Relaxed structures from a DFT study of In on Mo's site in MoS2 (R3m)

They can include metastable forms and reference structures, such as a clean host or a free molecule. Learned potentials proposed many of the starting structures, and made any amorphous part.

A periodic cell (InMo31S64, charge -2, atomic moments summing to 0.8 μB), relaxed in r2SCAN+rVV10:
96
Lattice="-12.7017 0 0 -6.3508 -11 0 -6.3508 -3.6667 12.3898" pbc="T T T"
In -19.055 -10.998 0.026
Mo -14.291 -8.247 0.003
Mo -11.116 -8.246 0.003
Mo -7.971 -8.15 0.004
Mo -4.741 -8.148 0.004
Mo -12.703 -5.501 0.004
Mo -9.515 -5.487 0.001
Mo -6.351 -5.473 0
Mo -3.185 -5.487 0.001
Mo -11.055 -2.823 0.005
Mo -7.922 -2.753 0
Mo -4.777 -2.751 0.001
Mo -1.644 -2.818 0.005
Mo -9.438 -0.021 0.004
Mo -6.35 -0.008 0.001
Mo -3.262 -0.011 0.005
S -15.888 -9.167 1.541
S -9.523 -9.163 1.543
S -12.703 -3.664 1.544
S -12.704 -9.161 1.557
S -6.354 -8.987 1.601
S -14.291 -6.415 1.557
S -11.113 -6.413 1.557
S -7.945 -6.363 1.571
S -4.757 -6.363 1.571
S -9.492 -3.688 1.57
S -6.349 -3.658 1.563
S -3.207 -3.686 1.57
S -10.971 -1 1.605
S -1.727 -0.994 1.608
S -7.898 -0.927 1.57
S -4.8 -0.925 1.569
S -19.053 -10.994 4.63
S -15.876 -10.995 4.636
S -12.702 -10.995 4.637
S -9.528 -10.995 4.636
S -17.465 -8.243 4.636
S -14.291 -8.246 4.634
S -11.113 -8.245 4.634
S -7.939 -8.243 4.636
S -15.878 -5.494 4.637
S -12.702 -5.494 4.634
S -9.526 -5.494 4.636
S -6.351 -5.494 4.639
S -14.291 -2.746 4.635
S -11.113 -2.746 4.636
S -7.938 -2.745 4.639
S -4.764 -2.745 4.639
Mo -19.053 -12.828 6.188
Mo -15.877 -12.828 6.191
Mo -12.702 -12.827 6.195
Mo -9.526 -12.828 6.191
Mo -17.465 -10.078 6.189
Mo -14.289 -10.078 6.191
Mo -11.115 -10.078 6.191
Mo -7.938 -10.078 6.189
Mo -15.877 -7.328 6.191
Mo -12.702 -7.328 6.188
Mo -9.527 -7.328 6.19
Mo -6.351 -7.328 6.191
Mo -14.29 -4.579 6.19
Mo -11.114 -4.579 6.19
Mo -7.939 -4.579 6.194
Mo -4.763 -4.578 6.195
S -19.053 -10.995 7.744
S -15.878 -10.994 7.747
S -12.702 -10.992 7.747
S -9.526 -10.994 7.747
S -17.465 -8.245 7.747
S -14.288 -8.244 7.744
S -11.116 -8.244 7.744
S -7.94 -8.245 7.747
S -15.875 -5.496 7.747
S -12.702 -5.496 7.744
S -9.529 -5.496 7.747
S -14.289 -2.745 7.747
S -11.115 -2.745 7.747
S -6.351 -5.495 7.752
S -7.939 -2.745 7.752
S -4.763 -2.744 7.751
S -19.055 -12.827 10.839
S -12.705 -12.668 10.81
S -20.641 -10.082 10.839
S -17.466 -10.08 10.839
S -14.295 -10.034 10.822
S -11.108 -10.033 10.823
S -15.846 -7.352 10.823
S -9.553 -7.35 10.824
S -12.7 -7.325 10.828
S -17.335 -4.66 10.807
S -8.064 -4.654 10.804
S -14.253 -4.592 10.824
S -11.146 -4.59 10.824
S -22.239 -12.834 10.857
S -15.874 -12.831 10.855
S -19.053 -7.33 10.856

A periodic cell (InMo15S32, charge +1, net moment 2 μB), relaxed in HSE06:
48
Lattice="6.3508 -3.6667 -6.1949 0 7.3333 -6.1949 6.3508 3.6667 6.1949" pbc="T T T"
In 6.351 3.677 -12.363
S 6.362 -1.622 -7.765
S 7.953 0.98 -7.754
S 9.492 3.632 -7.756
S 1.728 6.336 -7.773
S 10.96 6.317 -7.767
S 7.889 6.398 -7.758
S 4.754 0.985 -7.749
S 3.203 3.641 -7.749
S 6.349 3.677 -7.747
S 4.803 6.409 -7.75
Mo 4.776 -0.794 -6.201
Mo 7.974 -0.801 -6.199
Mo 6.357 1.865 -6.2
Mo 1.656 4.517 -6.196
Mo 11.038 4.5 -6.197
Mo 4.777 4.581 -6.202
Mo 7.927 4.578 -6.201
Mo 3.273 7.312 -6.199
Mo 9.419 7.268 -6.204
S 6.349 3.679 -4.656
S 6.362 -1.61 -4.623
S 4.754 0.986 -4.648
S 7.954 0.983 -4.643
S 3.21 3.639 -4.646
S 9.487 3.629 -4.64
S 1.747 6.325 -4.608
S 10.941 6.307 -4.616
S 4.808 6.407 -4.648
S 7.889 6.397 -4.64
S 3.175 1.835 -1.529
S 6.358 1.84 -1.546
S 9.561 1.82 -1.521
S 4.774 4.577 -1.543
S 7.936 4.57 -1.542
S 6.354 7.331 -1.524
Mo 6.36 0.007 -0.004
Mo 7.949 2.74 -0.004
Mo 4.777 2.751 -0.003
Mo 3.18 5.502 -0.005
Mo 6.357 5.487 -0.001
Mo 9.524 5.503 -0.004
S 3.174 1.835 1.52
S 6.36 1.839 1.54
S 9.563 1.817 1.507
S 4.773 4.577 1.539
S 7.937 4.568 1.538
S 6.354 7.333 1.518

A periodic cell (InMo15S32, net moment 1 μB), relaxed in HSE06:
48
Lattice="6.3508 -3.6667 -6.1949 0 7.3333 -6.1949 6.3508 3.6667 6.1949" pbc="T T T"
In 6.347 3.668 -12.386
S 6.349 -1.645 -7.777
S 4.759 0.975 -7.759
S 7.95 0.969 -7.756
S 3.218 3.638 -7.76
S 9.49 3.636 -7.758
S 6.353 3.672 -7.753
S 1.734 6.324 -7.774
S 10.963 6.325 -7.78
S 4.805 6.406 -7.758
S 7.895 6.403 -7.76
Mo 4.747 -0.807 -6.207
Mo 7.963 -0.817 -6.206
Mo 3.183 1.837 -6.206
Mo 6.354 1.858 -6.207
Mo 1.678 4.514 -6.204
Mo 11.033 4.512 -6.205
Mo 4.783 4.578 -6.207
Mo 7.923 4.578 -6.207
Mo 3.279 7.308 -6.205
Mo 9.42 7.303 -6.207
S 4.759 0.976 -4.652
S 7.95 0.971 -4.654
S 9.487 3.634 -4.652
S 6.354 3.673 -4.663
S 4.809 6.404 -4.651
S 7.894 6.402 -4.651
S 6.348 -1.639 -4.632
S 3.223 3.634 -4.649
S 1.746 6.318 -4.624
S 10.951 6.319 -4.623
S 3.171 1.837 -1.531
S 6.354 1.838 -1.548
S 9.536 1.834 -1.53
S 4.773 4.58 -1.547
S 7.936 4.582 -1.548
S 6.352 7.342 -1.525
Mo 6.353 0.001 -0.011
Mo 4.771 2.75 -0.009
Mo 7.938 2.753 -0.01
Mo 3.175 5.502 -0.011
Mo 6.356 5.494 -0.008
S 3.17 1.836 1.51
S 6.356 1.836 1.529
S 9.539 1.832 1.505
S 4.772 4.58 1.531
S 7.939 4.581 1.531
S 6.352 7.346 1.505

A periodic cell (InMo15S32, charge -2, net moment 1 μB), relaxed in HSE06:
48
Lattice="6.3508 -3.6667 -6.1949 0 7.3333 -6.1949 6.3508 3.6667 6.1949" pbc="T T T"
In 6.352 3.662 -12.374
S 6.352 -1.637 -7.755
S 4.765 0.975 -7.757
S 7.946 0.979 -7.754
S 3.214 3.643 -7.755
S 9.499 3.647 -7.753
S 1.718 6.321 -7.759
S 10.996 6.328 -7.763
S 4.803 6.404 -7.75
S 6.356 3.679 -7.745
S 7.912 6.408 -7.747
Mo 4.732 -0.804 -6.2
Mo 7.955 -0.8 -6.2
Mo 3.204 1.848 -6.2
Mo 9.511 1.85 -6.2
Mo 6.355 1.862 -6.202
Mo 1.653 4.483 -6.196
Mo 4.779 4.579 -6.201
Mo 7.932 4.581 -6.202
Mo 3.28 7.302 -6.197
Mo 6.354 7.321 -6.199
Mo 9.433 7.324 -6.197
S 6.357 3.679 -4.66
S 6.352 -1.626 -4.635
S 4.766 0.979 -4.643
S 7.945 0.982 -4.645
S 3.221 3.639 -4.641
S 9.494 3.643 -4.643
S 1.733 6.314 -4.622
S 10.982 6.321 -4.621
S 4.808 6.401 -4.646
S 7.909 6.405 -4.65
S 3.159 1.828 -1.518
S 6.352 1.834 -1.532
S 9.535 1.834 -1.525
S 4.762 4.581 -1.532
S 7.947 4.584 -1.533
S 6.354 7.322 -1.52
Mo 4.76 2.746 -0.002
Mo 7.943 2.75 -0.002
Mo 6.354 5.488 0
Mo 4.71 8.157 -0.001
S 3.158 1.828 1.51
S 6.353 1.833 1.528
S 9.538 1.834 1.515
S 4.759 4.579 1.531
S 7.951 4.582 1.53
S 6.355 7.324 1.515

A periodic cell (InMo15S32, charge -3), relaxed in HSE06:
48
Lattice="6.3508 -3.6667 -6.1949 0 7.3333 -6.1949 6.3508 3.6667 6.1949" pbc="T T T"
S 6.352 -1.663 -7.747
S 4.765 0.958 -7.737
S 7.939 0.959 -7.736
S 3.216 3.643 -7.736
S 9.488 3.644 -7.735
S 6.352 3.669 -7.725
S 1.715 6.332 -7.732
S 10.988 6.332 -7.734
S 4.799 6.404 -7.728
S 7.906 6.403 -7.728
In 6.352 -3.649 -6.164
Mo 4.715 -0.816 -6.179
Mo 7.988 -0.816 -6.178
Mo 3.207 1.847 -6.182
Mo 6.352 1.847 -6.184
Mo 9.498 1.848 -6.181
Mo 1.657 4.488 -6.178
Mo 11.047 4.489 -6.178
Mo 4.779 4.575 -6.182
Mo 7.926 4.576 -6.181
Mo 3.283 7.326 -6.175
Mo 6.353 7.309 -6.178
Mo 9.422 7.326 -6.176
S 6.352 -1.652 -4.604
S 4.766 0.963 -4.625
S 7.938 0.964 -4.625
S 3.22 3.639 -4.624
S 9.485 3.64 -4.623
S 6.352 3.667 -4.642
S 1.727 6.324 -4.611
S 10.979 6.324 -4.611
S 4.803 6.399 -4.627
S 7.902 6.4 -4.626
S 3.179 1.833 -1.499
S 6.351 1.829 -1.51
S 9.523 1.832 -1.5
S 4.758 4.585 -1.512
S 7.945 4.586 -1.513
S 6.351 7.33 -1.499
Mo 4.766 2.752 0.019
Mo 7.938 2.752 0.018
Mo 6.352 5.494 0.018
S 3.176 1.832 1.533
S 6.352 1.828 1.548
S 9.527 1.833 1.533
S 4.755 4.587 1.549
S 7.949 4.587 1.549
S 6.352 7.333 1.529

A periodic cell (InMo15S32, charge +3), relaxed in HSE06:
48
Lattice="6.3508 -3.6667 -6.1949 0 7.3333 -6.1949 6.3508 3.6667 6.1949" pbc="T T T"
S 6.354 -1.626 -7.777
S 1.759 6.33 -7.772
S 10.949 6.33 -7.776
S 4.822 6.402 -7.76
S 7.884 6.402 -7.762
S 4.748 0.977 -7.747
S 7.96 0.976 -7.747
S 3.211 3.632 -7.745
S 9.497 3.631 -7.746
S 6.353 3.67 -7.747
In 6.355 -3.643 -6.167
Mo 4.755 -0.803 -6.199
Mo 7.954 -0.803 -6.198
Mo 6.354 1.856 -6.197
Mo 1.681 4.529 -6.196
Mo 11.028 4.53 -6.2
Mo 4.785 4.579 -6.198
Mo 7.924 4.579 -6.2
Mo 3.295 7.281 -6.201
Mo 9.415 7.281 -6.207
S 6.355 3.673 -4.652
S 6.354 -1.617 -4.612
S 4.746 0.977 -4.647
S 7.963 0.978 -4.647
S 3.216 3.629 -4.647
S 9.494 3.63 -4.65
S 1.78 6.318 -4.608
S 10.93 6.317 -4.612
S 4.826 6.403 -4.635
S 7.886 6.403 -4.637
S 6.353 1.842 -1.556
S 3.163 1.829 -1.527
S 9.543 1.831 -1.53
S 4.782 4.57 -1.55
S 7.925 4.572 -1.55
S 6.355 7.348 -1.526
Mo 6.354 0.015 -0.003
Mo 4.775 2.744 -0.004
Mo 7.934 2.745 -0.005
Mo 3.197 5.494 -0.004
Mo 6.354 5.5 -0.005
Mo 9.512 5.494 -0.003
S 3.166 1.829 1.518
S 6.355 1.842 1.548
S 9.543 1.828 1.515
S 4.785 4.571 1.543
S 7.924 4.57 1.543
S 6.353 7.349 1.518

A periodic cell (InMo15S32, charge +2, net moment 1 μB), relaxed in HSE06:
48
Lattice="6.3508 -3.6667 -6.1949 0 7.3333 -6.1949 6.3508 3.6667 6.1949" pbc="T T T"
S 6.353 -1.599 -7.775
S 4.751 0.99 -7.75
S 7.958 0.99 -7.75
S 1.733 6.336 -7.769
S 10.975 6.337 -7.77
S 4.813 6.401 -7.755
S 7.894 6.401 -7.756
S 3.199 3.638 -7.748
S 6.354 3.676 -7.747
In 6.354 -3.625 -6.163
Mo 4.76 -0.783 -6.199
Mo 7.95 -0.784 -6.2
Mo 6.354 1.866 -6.199
Mo 1.641 4.509 -6.197
Mo 4.78 4.579 -6.201
Mo 7.929 4.58 -6.202
Mo 3.274 7.265 -6.201
Mo 9.435 7.265 -6.204
S 6.355 3.679 -4.655
S 6.354 -1.582 -4.609
S 4.749 0.993 -4.645
S 7.961 0.992 -4.646
S 3.204 3.636 -4.647
S 9.505 3.636 -4.649
S 1.752 6.323 -4.612
S 10.956 6.322 -4.613
S 4.817 6.399 -4.643
S 7.893 6.399 -4.644
S 6.354 1.838 -1.555
S 3.158 7.304 -1.554
S 3.15 1.827 -1.521
S 9.557 1.827 -1.522
S 4.775 4.561 -1.546
S 7.933 4.561 -1.545
S 6.354 7.311 -1.533
Mo 6.354 0.016 -0.004
Mo 4.774 2.735 -0.003
Mo 7.935 2.736 -0.003
Mo 3.19 5.499 -0.005
Mo 6.355 5.479 -0.003
Mo 9.519 5.499 -0.004
Mo 4.718 8.175 -0.004
S 3.151 1.826 1.512
S 6.355 1.836 1.549
S 9.558 1.825 1.511
S 4.775 4.56 1.54
S 7.934 4.56 1.541
S 6.354 7.313 1.524

A periodic cell (InMo15S32, charge -1), relaxed in HSE06:
48
Lattice="6.3508 -3.6667 -6.1949 0 7.3333 -6.1949 6.3508 3.6667 6.1949" pbc="T T T"
In 6.354 3.662 -12.372
S 6.354 -1.617 -7.758
S 4.76 0.982 -7.754
S 7.948 0.982 -7.753
S 6.354 3.681 -7.751
S 1.732 6.316 -7.765
S 10.978 6.317 -7.768
S 3.206 3.64 -7.749
S 9.503 3.641 -7.748
S 4.804 6.408 -7.743
S 7.905 6.408 -7.743
Mo 4.755 -0.803 -6.201
Mo 7.953 -0.803 -6.201
Mo 3.19 1.841 -6.199
Mo 9.519 1.841 -6.198
Mo 6.354 1.87 -6.202
Mo 1.644 4.501 -6.196
Mo 4.781 4.575 -6.202
Mo 7.929 4.576 -6.202
Mo 3.267 7.303 -6.198
Mo 9.443 7.305 -6.2
S 6.355 3.682 -4.656
S 4.807 6.405 -4.654
S 7.904 6.405 -4.655
S 6.354 -1.607 -4.63
S 4.762 0.984 -4.645
S 7.947 0.985 -4.645
S 3.214 3.637 -4.647
S 9.496 3.639 -4.648
S 1.746 6.311 -4.618
S 10.965 6.313 -4.619
S 3.159 1.827 -1.522
S 6.353 1.84 -1.538
S 9.547 1.828 -1.524
S 4.766 4.577 -1.535
S 7.941 4.577 -1.536
S 6.354 7.321 -1.524
Mo 6.355 0.004 -0.004
Mo 4.762 2.744 -0.001
Mo 7.946 2.745 -0.002
Mo 6.354 5.485 0.001
Mo 4.714 8.168 -0.002
S 3.157 1.826 1.515
S 6.354 1.839 1.534
S 9.55 1.827 1.513
S 4.764 4.576 1.535
S 7.945 4.576 1.535
S 6.354 7.324 1.52

A periodic cell (InMo15S32, net moment 3 μB), relaxed in HSE06:
48
Lattice="6.3508 -3.6667 -6.1949 0 7.3333 -6.1949 6.3508 3.6667 6.1949" pbc="T T T"
In 6.354 3.677 -12.366
S 6.354 -1.65 -7.77
S 4.758 0.97 -7.753
S 7.95 0.971 -7.753
S 3.216 3.639 -7.754
S 9.492 3.639 -7.754
S 1.734 6.333 -7.765
S 10.975 6.333 -7.765
S 4.81 6.404 -7.754
S 7.899 6.404 -7.753
S 6.354 3.671 -7.746
Mo 4.743 -0.808 -6.199
Mo 7.966 -0.808 -6.199
Mo 3.181 1.837 -6.201
Mo 6.354 1.855 -6.202
Mo 1.675 4.512 -6.197
Mo 11.034 4.512 -6.197
Mo 4.784 4.578 -6.201
Mo 7.925 4.578 -6.201
Mo 3.285 7.3 -6.198
Mo 9.424 7.3 -6.198
S 6.354 3.671 -4.658
S 6.355 -1.637 -4.619
S 4.758 0.974 -4.646
S 7.951 0.974 -4.646
S 3.221 3.634 -4.643
S 9.488 3.634 -4.643
S 1.752 6.322 -4.614
S 10.957 6.321 -4.614
S 4.814 6.401 -4.642
S 7.895 6.401 -4.642
S 3.171 1.836 -1.522
S 6.354 1.836 -1.543
S 9.537 1.836 -1.522
S 4.773 4.58 -1.542
S 7.935 4.58 -1.542
S 6.354 7.342 -1.519
Mo 6.355 -0.001 -0.004
Mo 4.774 2.752 -0.003
Mo 7.935 2.752 -0.003
Mo 3.176 5.504 -0.006
Mo 6.354 5.494 -0.003
S 3.17 1.836 1.513
S 6.354 1.835 1.537
S 9.539 1.836 1.513
S 4.771 4.58 1.536
S 7.937 4.58 1.537
S 6.354 7.343 1.512

A periodic cell (InMo15S32, charge +1, net moment 2 μB), relaxed in DD-RSH-CAM:
48
Lattice="6.3508 -3.6667 -6.1949 0 7.3333 -6.1949 6.3508 3.6667 6.1949" pbc="T T T"
In 6.357 3.676 -12.363
S 6.349 -1.617 -7.768
S 4.754 0.981 -7.752
S 3.213 3.632 -7.753
S 9.503 3.638 -7.75
S 1.75 6.318 -7.77
S 10.972 6.33 -7.778
S 4.815 6.401 -7.755
S 7.901 6.407 -7.751
S 7.954 0.983 -7.748
S 6.356 3.677 -7.745
Mo 4.742 -0.802 -6.2
Mo 7.942 -0.8 -6.201
Mo 3.177 1.834 -6.199
Mo 6.353 1.863 -6.199
Mo 1.67 4.505 -6.196
Mo 11.049 4.517 -6.198
Mo 4.78 4.578 -6.2
Mo 7.932 4.581 -6.202
Mo 3.287 7.28 -6.201
Mo 9.434 7.306 -6.202
S 6.358 3.68 -4.658
S 6.35 -1.605 -4.621
S 4.754 0.982 -4.644
S 7.956 0.985 -4.648
S 3.22 3.629 -4.64
S 9.498 3.636 -4.647
S 1.769 6.308 -4.609
S 10.953 6.319 -4.607
S 4.819 6.399 -4.641
S 7.9 6.406 -4.648
S 3.153 1.823 -1.524
S 6.351 1.841 -1.546
S 9.537 1.834 -1.53
S 4.774 4.571 -1.542
S 7.933 4.576 -1.542
S 6.355 7.332 -1.524
Mo 6.35 0.009 -0.004
Mo 4.762 2.74 -0.003
Mo 7.936 2.749 -0.003
Mo 3.184 5.501 -0.004
Mo 6.353 5.489 -0.001
S 3.153 1.822 1.513
S 6.351 1.84 1.54
S 9.539 1.832 1.517
S 4.773 4.569 1.538
S 7.935 4.575 1.539
S 6.354 7.334 1.518

A periodic cell (InMo15S32, net moment 1 μB), relaxed in DD-RSH-CAM:
48
Lattice="6.3508 -3.6667 -6.1949 0 7.3333 -6.1949 6.3508 3.6667 6.1949" pbc="T T T"
In 6.347 3.667 -12.386
S 6.349 -1.64 -7.781
S 4.759 0.975 -7.759
S 7.951 0.969 -7.755
S 3.218 3.637 -7.76
S 9.49 3.635 -7.757
S 6.353 3.672 -7.752
S 1.737 6.322 -7.779
S 10.959 6.323 -7.784
S 4.805 6.406 -7.757
S 7.894 6.403 -7.759
Mo 4.747 -0.808 -6.207
Mo 7.962 -0.818 -6.206
Mo 3.182 1.837 -6.206
Mo 6.354 1.857 -6.207
Mo 1.679 4.516 -6.204
Mo 11.033 4.514 -6.205
Mo 4.783 4.578 -6.207
Mo 7.923 4.578 -6.207
Mo 3.278 7.308 -6.205
Mo 9.42 7.302 -6.207
S 4.759 0.976 -4.653
S 7.95 0.971 -4.655
S 9.486 3.634 -4.652
S 6.354 3.673 -4.663
S 4.809 6.404 -4.651
S 7.893 6.402 -4.651
S 6.348 -1.635 -4.629
S 3.223 3.633 -4.649
S 1.75 6.316 -4.62
S 10.947 6.316 -4.619
S 3.171 1.838 -1.532
S 6.354 1.838 -1.548
S 9.536 1.834 -1.53
S 4.774 4.58 -1.547
S 7.936 4.582 -1.548
S 6.352 7.343 -1.525
Mo 6.353 0.002 -0.011
Mo 4.771 2.75 -0.009
Mo 7.938 2.752 -0.01
Mo 3.176 5.501 -0.011
Mo 6.356 5.495 -0.008
S 3.17 1.837 1.509
S 6.356 1.837 1.529
S 9.539 1.832 1.505
S 4.773 4.58 1.53
S 7.938 4.58 1.531
S 6.352 7.346 1.504

A periodic cell (InMo15S32, charge -2, net moment 1 μB), relaxed in DD-RSH-CAM:
48
Lattice="6.3508 -3.6667 -6.1949 0 7.3333 -6.1949 6.3508 3.6667 6.1949" pbc="T T T"
In 6.353 3.66 -12.374
S 6.354 -1.632 -7.757
S 4.764 0.977 -7.756
S 7.945 0.979 -7.755
S 3.213 3.644 -7.754
S 9.497 3.645 -7.753
S 1.72 6.32 -7.765
S 10.99 6.322 -7.767
S 6.354 3.679 -7.744
S 4.801 6.406 -7.748
S 7.909 6.407 -7.747
Mo 4.741 -0.803 -6.2
Mo 7.962 -0.801 -6.2
Mo 3.201 1.848 -6.2
Mo 9.509 1.849 -6.2
Mo 6.355 1.862 -6.202
Mo 1.654 4.487 -6.196
Mo 11.056 4.489 -6.196
Mo 4.779 4.579 -6.201
Mo 7.932 4.58 -6.201
Mo 3.278 7.309 -6.197
Mo 6.355 7.322 -6.199
Mo 9.433 7.315 -6.198
S 6.355 3.679 -4.661
S 6.354 -1.621 -4.633
S 4.765 0.98 -4.644
S 7.945 0.982 -4.645
S 3.219 3.639 -4.642
S 9.491 3.641 -4.642
S 1.735 6.313 -4.618
S 10.977 6.315 -4.617
S 4.806 6.402 -4.648
S 7.906 6.404 -4.649
S 3.163 1.83 -1.52
S 6.353 1.835 -1.531
S 9.541 1.832 -1.522
S 4.762 4.582 -1.532
S 7.946 4.583 -1.532
S 6.354 7.325 -1.518
Mo 4.761 2.747 -0.002
Mo 7.946 2.748 -0.002
Mo 6.354 5.489 0
S 3.161 1.83 1.511
S 6.354 1.834 1.527
S 9.543 1.831 1.512
S 4.759 4.58 1.531
S 7.95 4.581 1.53
S 6.354 7.327 1.513

A periodic cell (InMo15S32, charge -3), relaxed in DD-RSH-CAM:
48
Lattice="6.3508 -3.6667 -6.1949 0 7.3333 -6.1949 6.3508 3.6667 6.1949" pbc="T T T"
S 6.352 -1.658 -7.752
S 4.765 0.959 -7.737
S 7.939 0.96 -7.736
S 3.216 3.643 -7.736
S 9.487 3.644 -7.735
S 6.352 3.669 -7.724
S 1.719 6.33 -7.737
S 10.985 6.33 -7.738
S 4.8 6.404 -7.727
S 7.905 6.403 -7.727
In 6.352 -3.649 -6.164
Mo 4.718 -0.816 -6.179
Mo 7.985 -0.816 -6.178
Mo 3.206 1.847 -6.182
Mo 6.352 1.848 -6.184
Mo 9.498 1.848 -6.181
Mo 1.659 4.489 -6.179
Mo 11.045 4.491 -6.178
Mo 4.779 4.575 -6.182
Mo 7.925 4.575 -6.181
Mo 3.283 7.323 -6.175
Mo 6.353 7.31 -6.178
Mo 9.422 7.323 -6.175
S 6.352 -1.647 -4.6
S 4.766 0.964 -4.625
S 7.938 0.964 -4.625
S 3.22 3.638 -4.624
S 9.484 3.639 -4.624
S 6.352 3.668 -4.642
S 1.73 6.321 -4.607
S 10.976 6.322 -4.607
S 4.804 6.399 -4.627
S 7.902 6.4 -4.627
S 3.178 1.831 -1.498
S 6.351 1.829 -1.509
S 9.525 1.831 -1.499
S 4.758 4.585 -1.512
S 7.944 4.586 -1.513
S 6.351 7.332 -1.498
Mo 4.765 2.751 0.019
Mo 7.939 2.752 0.018
Mo 6.352 5.495 0.018
S 3.175 1.831 1.532
S 6.352 1.829 1.548
S 9.529 1.832 1.531
S 4.756 4.587 1.549
S 7.948 4.586 1.549
S 6.352 7.335 1.527

A periodic cell (InMo15S32, charge +3), relaxed in DD-RSH-CAM:
48
Lattice="6.3508 -3.6667 -6.1949 0 7.3333 -6.1949 6.3508 3.6667 6.1949" pbc="T T T"
S 6.354 -1.621 -7.782
S 1.763 6.329 -7.775
S 10.946 6.329 -7.78
S 4.822 6.404 -7.76
S 7.884 6.403 -7.761
S 4.747 0.976 -7.745
S 7.961 0.975 -7.745
S 3.208 3.632 -7.742
S 9.499 3.631 -7.743
S 6.353 3.67 -7.745
In 6.355 -3.642 -6.167
Mo 4.754 -0.808 -6.199
Mo 7.955 -0.808 -6.198
Mo 6.354 1.855 -6.197
Mo 1.674 4.532 -6.196
Mo 11.035 4.533 -6.2
Mo 4.784 4.58 -6.198
Mo 7.925 4.58 -6.2
Mo 3.293 7.284 -6.201
Mo 9.416 7.284 -6.207
S 3.213 3.629 -4.65
S 9.497 3.63 -4.652
S 6.355 3.673 -4.653
S 6.354 -1.612 -4.608
S 4.745 0.977 -4.649
S 7.964 0.978 -4.649
S 1.784 6.316 -4.604
S 10.925 6.316 -4.608
S 4.826 6.404 -4.635
S 7.886 6.404 -4.638
S 6.353 1.843 -1.557
S 4.783 4.569 -1.551
S 7.924 4.57 -1.55
S 3.165 1.83 -1.53
S 9.541 1.832 -1.533
S 6.355 7.345 -1.529
Mo 6.354 0.017 -0.003
Mo 4.775 2.743 -0.005
Mo 7.934 2.743 -0.005
Mo 3.199 5.492 -0.004
Mo 6.354 5.5 -0.005
Mo 9.509 5.492 -0.003
S 3.168 1.83 1.52
S 6.355 1.842 1.549
S 9.541 1.829 1.517
S 4.786 4.569 1.544
S 7.922 4.569 1.544
S 6.353 7.345 1.521

A periodic cell (InMo15S32, charge +2, net moment 1 μB), relaxed in DD-RSH-CAM:
48
Lattice="6.3508 -3.6667 -6.1949 0 7.3333 -6.1949 6.3508 3.6667 6.1949" pbc="T T T"
S 6.353 -1.595 -7.779
S 1.737 6.334 -7.773
S 10.972 6.335 -7.774
S 4.813 6.402 -7.755
S 7.893 6.402 -7.755
S 4.75 0.989 -7.748
S 7.959 0.989 -7.749
S 3.198 3.637 -7.747
S 6.353 3.675 -7.746
In 6.354 -3.624 -6.163
Mo 4.759 -0.787 -6.199
Mo 7.951 -0.788 -6.2
Mo 6.354 1.864 -6.198
Mo 1.64 4.512 -6.197
Mo 4.779 4.579 -6.201
Mo 7.93 4.58 -6.201
Mo 3.273 7.269 -6.201
Mo 9.435 7.268 -6.204
S 6.355 3.679 -4.656
S 6.354 -1.578 -4.606
S 4.748 0.992 -4.646
S 7.962 0.991 -4.647
S 3.204 3.635 -4.648
S 9.506 3.636 -4.65
S 1.756 6.321 -4.608
S 10.952 6.321 -4.609
S 4.817 6.4 -4.643
S 7.893 6.399 -4.644
S 6.354 1.838 -1.556
S 3.159 7.304 -1.553
S 3.152 1.828 -1.524
S 9.555 1.828 -1.524
S 4.776 4.56 -1.546
S 7.933 4.56 -1.546
S 6.354 7.311 -1.534
Mo 6.354 0.018 -0.004
Mo 4.774 2.735 -0.003
Mo 7.935 2.735 -0.003
Mo 3.192 5.498 -0.005
Mo 6.355 5.48 -0.003
Mo 9.517 5.498 -0.004
Mo 4.719 8.178 -0.004
S 3.153 1.827 1.514
S 6.355 1.837 1.55
S 9.556 1.826 1.513
S 4.776 4.56 1.54
S 7.933 4.56 1.541
S 6.353 7.312 1.524

A periodic cell (InMo15S32, charge -1), relaxed in DD-RSH-CAM:
48
Lattice="6.3508 -3.6667 -6.1949 0 7.3333 -6.1949 6.3508 3.6667 6.1949" pbc="T T T"
In 6.354 3.662 -12.372
S 6.354 -1.614 -7.762
S 4.76 0.982 -7.753
S 7.949 0.982 -7.753
S 1.737 6.314 -7.769
S 10.973 6.315 -7.771
S 3.206 3.639 -7.747
S 9.502 3.64 -7.747
S 6.354 3.68 -7.75
S 4.804 6.409 -7.742
S 7.904 6.409 -7.743
Mo 4.754 -0.805 -6.201
Mo 7.954 -0.805 -6.201
Mo 3.19 1.839 -6.199
Mo 9.519 1.84 -6.198
Mo 6.354 1.869 -6.202
Mo 1.646 4.503 -6.196
Mo 11.063 4.504 -6.197
Mo 4.782 4.575 -6.202
Mo 7.928 4.576 -6.202
Mo 3.267 7.304 -6.198
Mo 9.442 7.305 -6.2
S 6.355 3.682 -4.657
S 4.808 6.405 -4.655
S 7.903 6.406 -4.655
S 6.354 -1.604 -4.627
S 4.762 0.984 -4.645
S 7.947 0.984 -4.645
S 3.215 3.636 -4.648
S 9.495 3.638 -4.648
S 1.751 6.309 -4.615
S 10.96 6.311 -4.615
S 3.159 1.827 -1.523
S 6.353 1.841 -1.538
S 9.547 1.828 -1.524
S 4.767 4.576 -1.535
S 7.94 4.577 -1.536
S 6.354 7.323 -1.523
Mo 6.355 0.005 -0.004
Mo 4.762 2.743 -0.001
Mo 7.946 2.744 -0.002
Mo 6.354 5.486 0.001
S 3.158 1.827 1.515
S 6.354 1.839 1.535
S 9.55 1.827 1.513
S 4.764 4.575 1.535
S 7.944 4.576 1.535
S 6.354 7.326 1.518
